Computed properties of AuGaOS (P3m1)

AuGaOS was built from AgInOS (P3m1; itself made from ZnO by substitution) by replacing In by Ga, then replacing Ag by Au.

We optimised the atoms and lattice with plane-wave PBEsol in VASP, keeping the symmetry. For comparison we relaxed it with the machine-learned potential SevenNet-l3i5.

Computing times, on virtual CPUs of a shared server
Method | k-points | One run
PBEsol (VASP) | 13×13×6 | 1.7 min on 1 CPU
r2SCAN (VASP) | 13×13×6 | 5.5 min on 1 CPU
SevenNet-l3i5 | n/a | under 1 s on 1 CPU
One run is the wall time to compute the 4-atom cell from scratch, at fixed geometry with those k-points, plus any analysis of its bands, orbitals and charges, which differs between methods.

A machine-learned potential finds that this structure, once disturbed, distorts and gains at least 274 meV per atom. The density of states is a broadened average over interpolated bands, and can be 20% or more from the value at the Fermi level itself. The formation energy's elemental references include the S8 molecule. The Fermi velocity is from interpolated bands, which at times puts it 10 to 20% too low.

The crystal is trigonal (P3m1). Its primitive cell in extended XYZ format, in Å:
4
Lattice="3.35 0 0 -1.675 2.9012 0 0 0 6.7206" pbc="T T T"
O 1.675 0.967 2.709
S 0 0 5.518
Au 1.675 0.967 0.363
Ga 0 0 3.242

Formation energy (eV/atom): PBEsol gives −0.390, SevenNet-l3i5 gives −0.356
Volume per atom (Å³): PBEsol gives 16.33, SevenNet-l3i5 gives 16.78
Density of states at E_F (states/eV per atom): PBEsol gives 0.48
Mean Fermi velocity (10⁵ m/s): PBEsol gives 2.5

It has no band gap in PBEsol.

At 0 K, SevenNet-l3i5 finds it unstable, with imaginary vibration at the zone centre (down to 38i cm⁻¹).